Relaxed structures: PbGe

Biaxial strain was applied to PbGe in the (110) plane. Positive strain is tensile. The atoms and the rest of the lattice relaxed, so that the only stress is the imposed one.

PbGe (F-43m), +0.75% biaxial strain in the (110) plane, relaxed in PBE (GPAW):
{"group": "Imm2", "cell": {"a": 4.525, "b": 4.58, "c": 6.477}, "sites": [["Ge", "2a", 0, 0, 0.999], ["Pb", "2b", 0, 0.5, 0.751]]}

PbGe (F-43m), +1.5% biaxial strain in the (110) plane, relaxed in PBE (GPAW):
{"group": "Imm2", "cell": {"a": 4.506, "b": 4.614, "c": 6.526}, "sites": [["Ge", "2a", 0, 0, 0.0018], ["Pb", "2b", 0, 0.5, 0.2482]]}

PbGe (F-43m), +2.25% biaxial strain in the (110) plane, relaxed in PBE (GPAW):
{"group": "Imm2", "cell": {"a": 4.488, "b": 4.648, "c": 6.574}, "sites": [["Ge", "2a", 0, 0, 0.9974], ["Pb", "2b", 0, 0.5, 0.7526]]}

PbGe (F-43m), +2.25% biaxial strain in the (110) plane, other dimensions held, relaxed in PBE (GPAW):
{"group": "Imm2", "cell": {"a": 4.546, "b": 4.648, "c": 6.574}, "sites": [["Ge", "2a", 0, 0, 0.9984], ["Pb", "2b", 0, 0.5, 0.7516]]}
